Computed properties of Hf2NiAu (P4mm)

This crystal was derived from Ti2NiAu (P4mm) by replacing Ti by Hf.

Our DFT code relaxed the cell in r2SCAN, with our DFT code's soft PAW datasets, plane waves to 500 eV, Gaussian smearing of 0.1 eV. A copy was also relaxed with PBEsol (our DFT code).

Computing times, on virtual CPUs of a shared Intel Xeon server
Method | k-points | One run
r2SCAN (our DFT code) | 12×12×7 | 2.7 min on 1 CPU
PBEsol (our DFT code) | 12×12×7 | 71 s on 1 CPU
r2SCAN-L (VASP) | 12×12×7 | not given
revTPSS (VASP) | 12×12×7 | not given
HSE06 (our DFT code) | 10×10×6 | 99 s on 6 CPUs
One run is the wall time to compute the 4-atom cell from scratch, at fixed geometry with those k-points, plus any analysis of its bands, orbitals and charges, which differs between methods.

The properties listed below are for a state with no moment on Ni. The plasma energy is the unscreened one, from the bands' slopes on the Fermi surface, which was sampled on a fine grid of its own, and not on the k-mesh. It is not the plasmon's energy, which is shifted by transitions between bands. Among metals that have been measured, Drude fits to optical data mostly come within 10% of such values for simple and noble metals. They are up to about 40% lower for transition metals and their compounds, and lower still for strongly correlated ones. The mean over directions is a root mean square. Spin-orbit coupling can matter with Au and Hf: in tests on metals with 5d elements, it lowered the plasma energy by 5% typically and 17% at most. The resistivity is only the part that phonons cause in a perfect, ordered crystal, by the Boltzmann equation with harmonic phonons and no thermal expansion. In tests, half of 74 compounds measured 1.1 to 2 times r2SCAN's value, or 1.2 to 2.1 times PBEsol's, in part from their defects. A quarter measured more, carbides often several times as much, and a few about a third less than was computed. Spin-orbit coupling is left out, and can matter with Au or Hf: in tests with Ta, W, Re, Ir and Pt, leaving it out put the resistivity 4 to 36% low. The mean over directions is the inverse of the mean conductivity, and is near a polycrystal's value.

data_Hf2NiAu
_symmetry_space_group_name_H-M 'P4mm'
_symmetry_Int_Tables_number 99
_cell_length_a 3.34
_cell_length_b 3.34
_cell_length_c 6.315
_cell_angle_alpha 90
_cell_angle_beta 90
_cell_angle_gamma 90
loop_
_atom_site_label
_atom_site_fract_x
_atom_site_fract_y
_atom_site_fract_z
Hf1 0 0 0.9796
Hf2 0.5 0.5 0.2893
Ni1 0 0 0.4918
Au1 0.5 0.5 0.7331

At 0 K, r2SCAN finds no imaginary vibration in a supercell of 128 atoms, though the machine-learned potential SevenNet-0 finds a vibration that is very soft or unstable.

Property | Method and value
Formation energy (eV/atom) | r2SCAN gives −0.408, PBEsol gives −0.427
Volume per atom (Å³) | r2SCAN gives 17.62, PBEsol gives 17.22
Resistivity from phonons at 300 K (mean over directions), in μΩ cm | r2SCAN gives 21.6, PBEsol gives 18.7
Drude plasma energy (mean over directions), in eV | r2SCAN gives 4.13, PBEsol gives 4.15

It has no band gap in r2SCAN. It has none in HSE06 either.